Relaxed structures: NbCr2

The amount of Ta in NbCr2 was varied, by putting it in place of one Nb atom in cells of 24 and 12 atoms. In each cell the atoms and the lattice relaxed.

NbCr2 (Fd-3m), relaxed in SCAN (VASP):
{"group": "Fd-3m", "origin": 2, "cell": {"a": 6.877}, "sites": [["Cr", "16c", 0, 0, 0], ["Nb", "8b", 0.125, 0.125, 0.625]]}

Ta substituting for Nb in NbCr2 (Fd-3m), 12.5% Ta, relaxed in PBEsol (VASP):
{"group": "P-43m", "cell": {"a": 6.863}, "sites": [["Cr", "4e", 0.3749, 0.3749, 0.3749], ["Cr", "12i", 0.1248, 0.1248, 0.3746], ["Nb", "3c", 0, 0.5, 0.5], ["Nb", "4e", 0.2499, 0.2499, 0.7501], ["Ta", "1a", 0, 0, 0]]}

Ta substituting for Nb in NbCr2 (Fd-3m), 25% Ta, relaxed in PBEsol (VASP):
{"group": "P-4m2", "cell": {"a": 4.85, "c": 6.868}, "sites": [["Cr", "4j", 0, 0.2497, 0.6255], ["Cr", "4k", 0.2497, 0.5, 0.8755], ["Nb", "1c", 0.5, 0.5, 0.5], ["Nb", "2g", 0, 0.5, 0.2498], ["Ta", "1a", 0, 0, 0]]}

Ta substituting for Nb in NbCr2 (Fd-3m), 25% Ta, relaxed in SCAN (VASP):
{"group": "P-4m2", "cell": {"a": 4.851, "c": 6.884}, "sites": [["Cr", "4j", 0, 0.2495, 0.6258], ["Cr", "4k", 0.2494, 0.5, 0.8758], ["Nb", "1c", 0.5, 0.5, 0.5], ["Nb", "2g", 0, 0.5, 0.2494], ["Ta", "1a", 0, 0, 0]]}
